Relaxed structures: In2IBr

In In2IBr, a fraction x of the Br atoms was replaced by Cl. Every composition used one cell of 8 atoms with 2 of these sites, and the atoms and the lattice relaxed.

In2IBr (C2/m), relaxed in PBEsol (our DFT code):
{"group": "C2/m", "cell": {"a": 10.789, "b": 5.405, "c": 11.31, "beta": 113.09}, "sites": [["Br", "4i", 0.069, 0, 0.6707], ["I", "4i", 0.0704, 0.5, 0.1856], ["In", "4i", 0.2066, 0, 0.5102], ["In", "4i", 0.2163, 0.5, 0.0155]]}

In2IBr (C2/m), relaxed in WC (SIESTA):
{"group": "C2/m", "cell": {"a": 10.97, "b": 5.465, "c": 11.123, "beta": 113.53}, "sites": [["Br", "4i", 0.0709, 0, 0.6748], ["I", "4i", 0.067, 0.5, 0.1868], ["In", "4i", 0.2127, 0, 0.5145], ["In", "4i", 0.2271, 0.5, 0.0277]]}

In4I2BrCl (Cm), relaxed in PBEsol (our DFT code):
{"group": "Cm", "cell": {"a": 10.463, "b": 5.394, "c": 11.476, "beta": 111.72}, "sites": [["Br", "2a", 0.4339, 0.5, 0.3336], ["Cl", "2a", 0.063, 0, 0.6579], ["I", "2a", 0.0705, 0.5, 0.1852], ["I", "2a", 0.4271, 0, 0.8121], ["In", "2a", 0.2053, 0, 0.5121], ["In", "2a", 0.2123, 0.5, 0.0087], ["In", "2a", 0.2876, 0, 0.9913], ["In", "2a", 0.3003, 0.5, 0.4992]]}

In4I2BrCl (Cm), relaxed in WC (SIESTA):
{"group": "Cm", "cell": {"a": 10.723, "b": 5.457, "c": 11.139, "beta": 112.79}, "sites": [["Br", "2a", 0.4293, 0.5, 0.3262], ["Cl", "2a", 0.0683, 0, 0.6663], ["I", "2a", 0.0667, 0.5, 0.1877], ["I", "2a", 0.4313, 0, 0.8096], ["In", "2a", 0.2072, 0, 0.5131], ["In", "2a", 0.2225, 0.5, 0.021], ["In", "2a", 0.2774, 0, 0.9783], ["In", "2a", 0.2972, 0.5, 0.4978]]}

In2ICl (C2/m), relaxed in PBEsol (our DFT code):
{"group": "C2/m", "cell": {"a": 10.213, "b": 5.392, "c": 11.508, "beta": 110.79}, "sites": [["Cl", "4i", 0.0609, 0, 0.6556], ["I", "4i", 0.0722, 0.5, 0.1888], ["In", "4i", 0.2009, 0, 0.5053], ["In", "4i", 0.2117, 0.5, 0.0065]]}

In2ICl (C2/m), relaxed in r2SCAN (our DFT code) (doubtful: it relaxed to a cell whose proportions differ from the given one's by over 8%):
{"group": "C2/m", "cell": {"a": 9.988, "b": 5.368, "c": 12.485, "beta": 108.38}, "sites": [["Cl", "4i", 0.0561, 0, 0.6438], ["I", "4i", 0.0694, 0.5, 0.1789], ["In", "4i", 0.2001, 0, 0.5016], ["In", "4i", 0.2074, 0.5, 0.0019]]}
